Crystal record: La4NiIr3 (Pm)

La4NiIr3 was derived from LaCo (R-3m) by replacing Co by Ir, then replacing 25% of the Ir by Ni in an ordered pattern.

How was it computed?
The geometry is from r2SCAN (500 eV cutoff) under symmetry constraints. Values from PBEsol and the machine-learned potential PET-OMat-S follow a separate relaxation.

Computing times, on virtual CPUs of a shared AMD EPYC server
Method | k-points | One run
r2SCAN | 8×5×5 | 4.2 min on 1 CPU
PBEsol | 8×5×5 | 2.3 min on 1 CPU
r2SCAN (second run) | 8×5×5 | 2.7 min on 1 CPU
PET-OMat-S | n/a | under 1 s on 1 CPU
One run is the wall time to compute the 8-atom cell from scratch, at fixed geometry with those k-points, plus any analysis of its bands, orbitals and charges, which differs between methods.

The properties listed below are for a state with no moment on Ni. The density of states is a broadened average over interpolated bands, and can be 20% or more from the value at the Fermi level itself.

Where are the atoms?
Monoclinic, Pm (No. 6), with a = 7.394 Å, b = 4.262 Å, c = 7.860 Å, β = 107.7°
Ni 1b (0.167, 1/2, 0.000)
Ir 1a (0.668, 0, 0.003), 1b (0.846, 1/2, 0.999), 1a (0.320, 0, 0.998)
La 1b (0.416, 1/2, 0.750), 1a (0.920, 0, 0.746), 1b (0.580, 1/2, 0.252), 1a (0.084, 0, 0.253)

What is known of its stability?
At 0 K, r2SCAN finds no imaginary vibration at the zone centre. Its r2SCAN energy of mixing from LaIr and LaNi in the R-3m structure is −28 meV/atom.

What does the calculation predict?
Property | Method and value
Formation energy (eV/atom) | r2SCAN gives −0.555, PBEsol gives −0.420, PET-OMat-S gives −0.517
Volume per atom (Å³) | r2SCAN gives 29.49, PBEsol gives 28.10, PET-OMat-S gives 29.81
Bulk modulus (GPa) | PBEsol gives 46, PET-OMat-S gives 44
Density of states within 0.4 eV of E_F (states/eV per atom) | r2SCAN gives 0.85, PBEsol gives 0.95
Shear modulus (GPa) | PBEsol gives 13, PET-OMat-S gives 15

It has no band gap in r2SCAN, and the states at the Fermi level are mainly La d.